Relaxed structures: HfTaNb2Si4

In HfTaNb2Si4 at 20 GPa, every Ta atom was replaced by V, Mo or W. Each began in the structure of HfTaNb2Si4, and the atoms and the lattice relaxed at 20 GPa within its symmetry.

HfVNb2Si4 (Pmmm), at 20 GPa, relaxed in PBE (VASP):
{"group": "Pmmm", "cell": {"a": 3.477, "b": 4.382, "c": 7.363}, "sites": [["Hf", "1g", 0, 0.5, 0.5], ["Nb", "1b", 0.5, 0, 0], ["Nb", "1d", 0.5, 0, 0.5], ["Si", "2q", 0, 0, 0.2447], ["Si", "2t", 0.5, 0.5, 0.2339], ["V", "1e", 0, 0.5, 0]]}

HfMoNb2Si4 (Pmmm), at 20 GPa, relaxed in PBE (VASP):
{"group": "Pmmm", "cell": {"a": 3.488, "b": 4.458, "c": 7.392}, "sites": [["Hf", "1g", 0, 0.5, 0.5], ["Mo", "1e", 0, 0.5, 0], ["Nb", "1b", 0.5, 0, 0], ["Nb", "1d", 0.5, 0, 0.5], ["Si", "2q", 0, 0, 0.2464], ["Si", "2t", 0.5, 0.5, 0.2416]]}

HfWNb2Si4 (Pmmm), at 20 GPa, relaxed in PBE (VASP):
{"group": "Pmmm", "cell": {"a": 3.5, "b": 4.476, "c": 7.364}, "sites": [["Hf", "1g", 0, 0.5, 0.5], ["Nb", "1b", 0.5, 0, 0], ["Nb", "1d", 0.5, 0, 0.5], ["Si", "2q", 0, 0, 0.2469], ["Si", "2t", 0.5, 0.5, 0.2427], ["W", "1e", 0, 0.5, 0]]}
